Relaxed structures: AlVSe4

In AlVSe4, one V atom in 5 was replaced by Ti or Mo. All runs used one cell of 30 atoms, in which the atoms and the lattice relaxed.

Ti substituting for V in AlVSe4 (I-4), 1 in 5, relaxed in PBEsol (VASP):
{"group": "I-4", "cell": {"a": 12.211, "c": 10.122}, "sites": [["Al", "2c", 0, 0.5, 0.25], ["Al", "8g", 0.0958, 0.7966, 0.7509], ["Se", "8g", 0.0446, 0.1522, 0.3758], ["Se", "8g", 0.048, 0.6402, 0.6163], ["Se", "8g", 0.0548, 0.6591, 0.1246], ["Se", "8g", 0.0615, 0.1536, 0.8749], ["Se", "8g", 0.2434, 0.2447, 0.6217], ["Ti", "2a", 0, 0, 0], ["V", "8g", 0.0987, 0.3, 0.4972]]}

Mo substituting for V in AlVSe4 (I-4), 1 in 5, spin-polarized, relaxed in PBEsol (VASP):
{"group": "I-4", "cell": {"a": 12.253, "c": 10.184}, "sites": [["Al", "2c", 0, 0.5, 0.25], ["Al", "8g", 0.1034, 0.797, 0.7453], ["Mo", "2a", 0, 0, 0], ["Se", "8g", 0.0438, 0.1539, 0.379], ["Se", "8g", 0.0464, 0.6411, 0.6198], ["Se", "8g", 0.055, 0.6566, 0.123], ["Se", "8g", 0.0564, 0.148, 0.8719], ["Se", "8g", 0.2437, 0.7539, 0.3795], ["V", "8g", 0.0994, 0.3002, 0.4998]]}
